Crystal record: YNiB2C2 (I4/mmm)

The starting structure is that of CeNiB4 (I4/mmm), with Ce replaced by Y, and the B on one of its sites replaced by C.

Method
VASP relaxed the atoms and the lattice in PBE, with PBE PAW potentials (B, C, Ni_pv, Y_sv), a 520 eV cutoff, Gaussian smearing of 0.1 eV and 5×5×5 k-points along the computed cell's own vectors. The spins are collinear and spin–orbit coupling is left out, so no moment has an orbital part. An atom's moment is the part within a sphere round it, so the atoms' moments needn't add up to the cell's.

Computing times, on virtual CPUs of a shared Intel Xeon server
Method | k-points | Work | Runs | Total CPU time
PBE (VASP) | 5×5×5 | 1 cell of 24 atoms, relaxed | 5 | 2 h
A total includes any relaxation, mostly from another method's geometry, and further runs for band edges, spin states, other properties or references, whose cells and meshes can differ.

The PBE formation energy is against the pure elements, each relaxed by the same method, and has no fitted corrections. In a test on known compounds, such values lay typically 0.05 eV per atom from measured enthalpies, and over 0.18 in one case of ten. It doesn't show whether the crystal is stable against other compounds.

Results
Property | Method and value
Net spin moment of the 24-atom cell | PBE gives 0.00 μB
Formation energy | PBE gives −0.109 eV/atom
Volume | PBE gives 9.60 Å³ per atom

In PBE the state given has no atom with a moment of 0.1 μB or more, and no gap or one of under 0.1 eV. Its spins started with sizes of 1.5 μB on Ni. The crystal was first relaxed from a start with parallel spins, and two other patterns of signs were then tried at that geometry. Both ended with much the same moments as the first. An order that wasn't tried may lie lower. The relaxation kept the symmetry of the atoms and their starting spins. Any distortions of under 0.02 Å were then averaged out.

Structure
The crystal is tetragonal, I4/mmm (No. 139), with a = 7.613 Å, c = 7.952 Å. These and the sites are of the conventional cell, and the computed one has 24 atoms.

Element | Site | Position | Spin moment in PBE (μB)
B | 16m | 0.2512, 0.2512, 0.1408 | 0.00
C | 16l | 0.0947, 0.3030, 0 | 0.00
Ni | 8j | 0, 0.2271, 1/2 | 0.00
Y | 4e | 0, 0, 0.2034 | 0.00
Y | 4d | 0, 1/2, 1/4 | 0.00